Relaxed structures: Ni6InGa

In Ni6InGa, a fraction x of the Ga atoms was replaced by Al. Every composition used one cell of 16 atoms with 2 of these sites, and the atoms and the lattice relaxed.

Ni6InGa (P4/mmm), spin-polarized, relaxed in PBEsol (VASP):
{"group": "P4/mmm", "cell": {"a": 3.626, "c": 7.145}, "sites": [["Ga", "1d", 0.5, 0.5, 0.5], ["In", "1c", 0.5, 0.5, 0], ["Ni", "1a", 0, 0, 0], ["Ni", "1b", 0, 0, 0.5], ["Ni", "4i", 0, 0.5, 0.265]]}

Ni6InAl (P4/mmm), spin-polarized, relaxed in PBEsol (VASP):
{"group": "P4/mmm", "cell": {"a": 3.615, "c": 7.162}, "sites": [["Al", "1d", 0.5, 0.5, 0.5], ["In", "1c", 0.5, 0.5, 0], ["Ni", "1a", 0, 0, 0], ["Ni", "1b", 0, 0, 0.5], ["Ni", "4i", 0, 0.5, 0.2651]]}
